Relaxed structures: Ga2NP

Films of Ga2NP with (11-20) faces were cut to different thicknesses. Each has the bulk's composition, and bare surfaces. Indices refer to the conventional cell of the ordered crystal (R3m). On the cubic axes of the simpler crystal in which N and P aren't told apart, (11-20) is of the type {110}. The in-plane lattice was held at the bulk's, and all atoms relaxed.

The (11-20) surface of Ga2NP (R3m), 3.6 Å film, relaxed in PBE (VASP):
8
Lattice="6.2361 0.0009 0 -2.0344 5.8229 0 0 0 14.7808" pbc="T T F"
P 3.452 1.96 6.056
N -0.633 4.844 6.938
Ga -0.951 2.991 7.089
Ga 1.015 5.74 7.136
Ga 2.032 2.828 7.644
Ga 0.066 0.079 7.692
N 0.384 1.933 7.842
P 2.435 4.871 8.725

The (11-20) surface of Ga2NP (R3m), 5.3 Å film, relaxed in PBE (VASP):
12
Lattice="6.2361 0.0009 0 -2.0344 5.8229 0 0 0 16.5616" pbc="T T F"
P 3.259 2.141 6.091
Ga 0.976 5.731 6.645
N -0.691 4.861 6.702
Ga -0.88 2.971 6.867
N 0.281 1.98 8.281
Ga 2.214 2.586 8.281
P 2.433 4.914 8.281
Ga -1.608 5.715 8.281
Ga -0.88 2.971 9.695
N -0.691 4.861 9.86
Ga 0.976 5.731 9.917
P 3.259 2.141 10.471

The (11-20) surface of Ga2NP (R3m), 7.1 Å film, relaxed in PBE (VASP):
16
Lattice="6.2361 0.0009 0 -2.0344 5.8229 0 0 0 18.3424" pbc="T T F"
P 3.286 2.135 5.976
Ga 0.958 5.787 6.74
N -0.685 4.857 6.884
Ga -0.942 2.956 6.996
Ga 2.148 2.638 8.041
N 0.27 2.006 8.244
P 2.373 4.933 8.347
Ga -1.643 5.756 8.304
P 3.391 2.022 9.995
Ga -0.626 2.845 10.038
N -0.748 4.917 10.098
Ga 1.131 5.549 10.302
Ga 0.075 0.044 11.346
N 0.332 1.946 11.458
Ga 1.975 2.876 11.602
P 2.269 5.046 12.366
